Relaxed structures: SnGeO4

Shear strain was applied to SnGeO4 between [001] and [110]. The strain is the decrease of the right angle between them, in hundredths of a radian. Only the atoms relaxed in the strained cells.

SnGeO4 (P-421m), +1.5% shear strain between [001] and [110], relaxed in PBEsol (VASP):
{"group": "Cm", "cell": {"a": 6.503, "b": 6.503, "c": 6.116, "beta": 90.86}, "sites": [["Ge", "2a", 0.0001, 0.5, 0.882], ["Ge", "2a", 0.4997, 0.5, 0.118], ["O", "2a", 0.1863, 0.5, 0.6428], ["O", "2a", 0.2003, 0.5, 0.1103], ["O", "2a", 0.2993, 0, 0.108], ["O", "2a", 0.314, 0, 0.6409], ["O", "4b", 0.0011, 0.1862, 0.3581], ["O", "4b", 0.4991, 0.2995, 0.8908], ["Sn", "2a", 0.0001, 0, 0.6313], ["Sn", "2a", 0.4998, 0, 0.3687]]}

SnGeO4 (P-421m), +3% shear strain between [001] and [110], relaxed in PBEsol (VASP):
{"group": "Cm", "cell": {"a": 6.504, "b": 6.503, "c": 6.117, "beta": 91.72}, "sites": [["Ge", "2a", 0.0006, 0.5, 0.882], ["Ge", "2a", 0.4998, 0.5, 0.118], ["O", "2a", 0.1859, 0, 0.36], ["O", "2a", 0.2009, 0, 0.8932], ["O", "2a", 0.2998, 0.5, 0.8885], ["O", "2a", 0.3135, 0.5, 0.3562], ["O", "4b", 0.0018, 0.2995, 0.1092], ["O", "4b", 0.4978, 0.1862, 0.6418], ["Sn", "2a", 0.0005, 0, 0.6313], ["Sn", "2a", 0.4997, 0, 0.3687]]}

SnGeO4 (P-421m), +4.5% shear strain between [001] and [110], relaxed in PBEsol (VASP):
{"group": "Cm", "cell": {"a": 6.505, "b": 6.503, "c": 6.118, "beta": 92.58}, "sites": [["Ge", "2a", 0.0008, 0.5, 0.882], ["Ge", "2a", 0.4997, 0.5, 0.118], ["O", "2a", 0.1859, 0, 0.361], ["O", "2a", 0.2013, 0, 0.8944], ["O", "2a", 0.2998, 0.5, 0.8873], ["O", "2a", 0.3133, 0.5, 0.3553], ["O", "4b", 0.0026, 0.2995, 0.1092], ["O", "4b", 0.4968, 0.1862, 0.6418], ["Sn", "2a", 0.0008, 0, 0.6312], ["Sn", "2a", 0.4996, 0, 0.3687]]}
